Computed properties of MgCdHgO3 (Cmc21)

MgCdHgO3 was built from MgCdZnO3 (Cmc21; itself made from ZnO by substitution) by replacing Zn by Hg.

VASP relaxed the cell in PBEsol, with PBE PAW potentials (O, Mg, Cd, Hg), a 520 eV cutoff, Gaussian smearing of 0.1 eV. A copy was also relaxed with the machine-learned potential PET-OMat-S.

Computing times, on virtual CPUs of a shared server
Method | k-points | One run
PBEsol (VASP) | 9×6×9 | 2.3 min on 8 CPUs
PET-OMat-S | n/a | under 1 s on 1 CPU
One run is the wall time to compute the 12-atom cell from scratch, at fixed geometry with those k-points, plus any analysis of its bands, orbitals and charges, which differs between methods.

data_MgCdHgO3
_symmetry_space_group_name_H-M 'Cmc21'
_symmetry_Int_Tables_number 36
_cell_length_a 3.472
_cell_length_b 18.426
_cell_length_c 5.659
_cell_angle_alpha 90
_cell_angle_beta 90
_cell_angle_gamma 90
loop_
_atom_site_label
_atom_site_fract_x
_atom_site_fract_y
_atom_site_fract_z
O1 0 0.5662 0.0948
O2 0 0.1152 0.6519
O3 0 0.212 0.1141
Mg1 0 0.1113 0.0004
Hg1 0 0.5525 0.4977
Cd1 0 0.2243 0.5001

Mg has 4 O at 1.96 to 2.00 Å; Cd has 4 O at 2.19 to 2.20 Å; Hg has 4 O at 2.25 to 2.29 Å.

At 0 K, PET-OMat-S finds no imaginary vibration in a supercell of 48 atoms.

Formation energy (eV/atom): PBEsol gives −1.312
Volume per atom (Å³): PBEsol gives 15.08, PET-OMat-S gives 15.76
Bulk modulus (GPa): PET-OMat-S gives 92

It has no band gap in PBEsol.